Computed properties of In5N2P2As (R3m)

In5N2P2As was derived from Ga5N2P2As (R3m; itself made from GaP by substitution) by replacing Ga by In.

Our DFT code relaxed the cell in r2SCAN, with our DFT code's soft PAW datasets, plane waves to 500 eV, Gaussian smearing of 0.1 eV. A copy was also relaxed with the hybrid HSE06 (our DFT code), PBEsol (our DFT code) and the machine-learned potential PET-OMat-S.

Computing times, on virtual CPUs of a shared AMD EPYC server
Method | k-points | One run
r2SCAN (our DFT code) | 10×10×10 | 2.4 min on 2 CPUs
PBEsol (our DFT code) | 10×10×10 | 2.6 min on 1 CPU
TM (VASP) | 10×10×10 | not given
r2SCAN+SOC (our DFT code) | 10×10×10 | 2.4 min on 4 CPUs
HSE06 (our DFT code) | 10×10×10 | 1.8 min on 16 CPUs
HSEsol (our DFT code) | 10×10×10 | 1.7 min on 16 CPUs
PET-OMat-S | n/a | under 1 s on 1 CPU
One run is the wall time to compute the 10-atom cell from scratch, at fixed geometry with those k-points, plus any analysis of its bands, orbitals and charges, which differs between methods.

The formation energy's elemental references include orthorhombic P. HSE06 tends to make a metal's bands too wide and its moments too large, so a GGA is often nearer to measurement. The density of states is a broadened average over interpolated bands, and can be 20% or more from the value at the Fermi level itself.

The crystal is trigonal (R3m). Its primitive cell in extended XYZ format, in Å:
10
Lattice="1.9665 3.406 0 -1.9665 3.406 0 0 -2.2707 16.3579" pbc="T T T"
N 0 4.541 14.044
N 0 4.541 3.985
P 0 0 7.171
P 0 2.271 0.865
In 0 4.541 16.223
In 0 2.271 13.501
In 0 0 9.684
In 0 4.541 6.147
In 0 2.271 3.411
As 0 2.271 10.849

Formation energy (eV/atom): r2SCAN gives −0.063, HSE06 gives 0.041, PBEsol gives 0.063, PET-OMat-S gives 0.050
Volume per atom (Å³): r2SCAN gives 21.91, HSE06 gives 21.81, PBEsol gives 21.64, PET-OMat-S gives 22.63
Bulk modulus (GPa): PET-OMat-S gives 68
Density of states at E_F (states/eV per atom): r2SCAN gives 0.07, HSE06 gives 0.06, PBEsol gives 0.09
Highest phonon at Γ (cm⁻¹): r2SCAN gives 526, PBEsol gives 509, PET-OMat-S gives 490

It has no band gap in r2SCAN. It has none in HSE06 or HSEsol either.

At 0 K, r2SCAN finds no imaginary vibration at the zone centre.